Crystal record: K2CaPbBr6 (R3)

K2CaPbBr6 was modelled from Na2CaPbBr6 (R3) by replacing Na by K.

How was it computed?
The geometry is from HSE06 (our DFT code, 420 eV cutoff) under symmetry constraints. Values from r2SCAN (our DFT code) and the hybrid LC-ωPBE+SOC (our DFT code) follow a separate relaxation.

Computing times, on virtual CPUs of a shared AMD EPYC server
Method | k-points | One run
HSE06 (our DFT code) | 5×5×5 | 63 s on 6 CPUs
r2SCAN (our DFT code) | 5×5×5 | 1.7 min on 1 CPU
SCAN (VASP) | 5×5×5 | not given
TASK (GPAW) | 5×5×5 | not given
LC-ωPBE+SOC (our DFT code) | 2×2×2 | 6.6 min on 2 CPUs
One run is the wall time to compute the 10-atom cell from scratch, at fixed geometry with those k-points, plus any analysis of its bands, orbitals and charges, which differs between methods. Semilocal runs correct the energies, forces and stresses of LC-ωPBE+SOC (our DFT code) for a coarse k-mesh, and a single run's time leaves them out.

The LC-ωPBE+SOC k-mesh misses a band edge, which was reached by a step of 0.13 eV along the r2SCAN bands. The formation energy's elemental references include the Br2 molecule. LC-ωPBE is a long-range-corrected hybrid that was made for molecules, and leaves out a solid's screening. LC-ωPBE typically makes a semiconductor's gap 4.5 eV too wide.

Where are the atoms?
The crystal is trigonal (R3). Its primitive cell in fractional coordinates:
a, b, c = 8.184, 8.184, 8.184 Å; α, β, γ = 58.31°, 58.31°, 58.31°
K 0.0172 0.0172 0.0172
K 0.519 0.519 0.519
Ca 0.3054 0.3054 0.3054
Br 0.0829 0.655 0.4466
Br 0.655 0.4466 0.0829
Br 0.4466 0.0829 0.655
Br 0.5697 0.959 0.1648
Br 0.959 0.1648 0.5697
Br 0.1648 0.5697 0.959
Pb 0.8044 0.8044 0.8044

K has 6 Br at 3.28 to 3.42 Å; Ca has 6 Br at 2.90 to 2.94 Å; Pb has 6 Br at 3.01 to 3.07 Å.

What does the calculation predict?
Property | HSE06 | r2SCAN | LC-ωPBE+SOC
Band gap (eV) | 4.77 | 4.36 | 8.65
Formation energy (eV/atom) | −1.776 | −1.917 | n/a
Volume per atom (Å³) | 37.26 | 36.68 | 36.69
Bulk modulus (GPa) | n/a | n/a | 20
Harmonic-mean hole mass (m_e) | n/a | 2.92 | n/a
Shear modulus (GPa) | n/a | n/a | 7

In HSE06 the gap is nearly direct.

What is known of its stability?
At 0 K, HSE06 finds no imaginary vibration at the zone centre.